Relaxed structures: Zn3S2Se

In Zn3S2Se, one Se atom in 4 was replaced by Cl, As or Bi. All runs used one cell of 24 atoms, in which the atoms and the lattice relaxed.

Cl substituting for Se in Zn3S2Se (P3m1), 1 in 4, relaxed in r2SCAN (VASP):
{"group": "P3m1", "cell": {"a": 7.772, "c": 9.593}, "sites": [["Cl", "1a", 0, 0, 0.0864], ["S", "1b", "1/3", "2/3", 0.7437], ["S", "1c", "2/3", "1/3", 0.4208], ["S", "3d", 0.1674, 0.3348, 0.4202], ["S", "3d", 0.3321, 0.166, 0.7444], ["Se", "3d", 0.0025, 0.5013, 0.0862], ["Zn", "1a", 0, 0, 0.3603], ["Zn", "1b", "1/3", "2/3", 0.9853], ["Zn", "1c", "2/3", "1/3", 0.6657], ["Zn", "3d", 0.1671, 0.3341, 0.6656], ["Zn", "3d", 0.3479, 0.1739, 0.9848], ["Zn", "3d", 0.5008, 0.0016, 0.3448]]}

Cl substituting for Se in Zn3S2Se (P3m1), 1 in 4, relaxed in PBEsol (GPAW):
{"group": "P3m1", "cell": {"a": 7.723, "c": 9.528}, "sites": [["Cl", "1a", 0, 0, 0.0864], ["S", "1b", "1/3", "2/3", 0.7431], ["S", "1c", "2/3", "1/3", 0.4214], ["S", "3d", 0.1675, 0.3351, 0.4199], ["S", "3d", 0.3317, 0.1659, 0.7442], ["Se", "3d", 0.0027, 0.5013, 0.0864], ["Zn", "1a", 0, 0, 0.36], ["Zn", "1b", "1/3", "2/3", 0.9849], ["Zn", "1c", "2/3", "1/3", 0.667], ["Zn", "3d", 0.167, 0.334, 0.6654], ["Zn", "3d", 0.3459, 0.173, 0.9852], ["Zn", "3d", 0.501, 0.002, 0.3447]]}

As substituting for Se in Zn3S2Se (P3m1), 1 in 4, spin-polarized, relaxed in r2SCAN (VASP):
{"group": "P3m1", "cell": {"a": 7.705, "c": 9.582}, "sites": [["As", "1a", 0, 0, 0.0901], ["S", "1b", "1/3", "2/3", 0.7483], ["S", "1c", "2/3", "1/3", 0.4199], ["S", "3d", 0.167, 0.334, 0.4233], ["S", "3d", 0.3346, 0.1673, 0.7439], ["Se", "3d", 0.5009, 0.0019, 0.0857], ["Zn", "1a", 0, 0, 0.3394], ["Zn", "1b", "1/3", "2/3", 0.9911], ["Zn", "1c", "2/3", "1/3", 0.6638], ["Zn", "3d", 0.0014, 0.5007, 0.3441], ["Zn", "3d", 0.1672, 0.3343, 0.6663], ["Zn", "3d", 0.3263, 0.1632, 0.9858]]}

As substituting for Se in Zn3S2Se (P3m1), 1 in 4, spin-polarized, relaxed in PBEsol (GPAW):
{"group": "P3m1", "cell": {"a": 7.655, "c": 9.533}, "sites": [["As", "1a", 0, 0, 0.0909], ["S", "1b", "1/3", "2/3", 0.7485], ["S", "1c", "2/3", "1/3", 0.4193], ["S", "3d", 0.1671, 0.3341, 0.4235], ["S", "3d", 0.3348, 0.1674, 0.7437], ["Se", "3d", 0.501, 0.002, 0.086], ["Zn", "1a", 0, 0, 0.3408], ["Zn", "1b", "1/3", "2/3", 0.9908], ["Zn", "1c", "2/3", "1/3", 0.6627], ["Zn", "3d", 0.0016, 0.5008, 0.3437], ["Zn", "3d", 0.1673, 0.3346, 0.6666], ["Zn", "3d", 0.3266, 0.1633, 0.9855]]}

Bi substituting for Se in Zn3S2Se (P3m1), 1 in 4, spin-polarized, relaxed in r2SCAN (VASP):
{"group": "P3m1", "cell": {"a": 7.77, "c": 9.697}, "sites": [["Bi", "1a", 0, 0, 0.0939], ["S", "1b", "1/3", "2/3", 0.7533], ["S", "1c", "2/3", "1/3", 0.414], ["S", "3d", 0.1696, 0.3393, 0.4286], ["S", "3d", 0.3385, 0.1692, 0.7382], ["Se", "3d", 0.5003, 0.0007, 0.0862], ["Zn", "1a", 0, 0, 0.3625], ["Zn", "1b", "1/3", "2/3", 0.9933], ["Zn", "1c", "2/3", "1/3", 0.6541], ["Zn", "3d", 0.0019, 0.501, 0.3437], ["Zn", "3d", 0.169, 0.338, 0.6696], ["Zn", "3d", 0.3492, 0.1746, 0.9767]]}

Bi substituting for Se in Zn3S2Se (P3m1), 1 in 4, spin-polarized, relaxed in PBEsol (GPAW):
{"group": "P3m1", "cell": {"a": 7.715, "c": 9.645}, "sites": [["Bi", "1a", 0, 0, 0.095], ["S", "1b", "1/3", "2/3", 0.7535], ["S", "1c", "2/3", "1/3", 0.4139], ["S", "3d", 0.1697, 0.3394, 0.4285], ["S", "3d", 0.3383, 0.1692, 0.738], ["Se", "3d", 0.5005, 0.0009, 0.0865], ["Zn", "1a", 0, 0, 0.3637], ["Zn", "1b", "1/3", "2/3", 0.9932], ["Zn", "1c", "2/3", "1/3", 0.654], ["Zn", "3d", 0.0017, 0.5008, 0.3433], ["Zn", "3d", 0.1691, 0.3381, 0.6695], ["Zn", "3d", 0.3483, 0.1742, 0.9764]]}
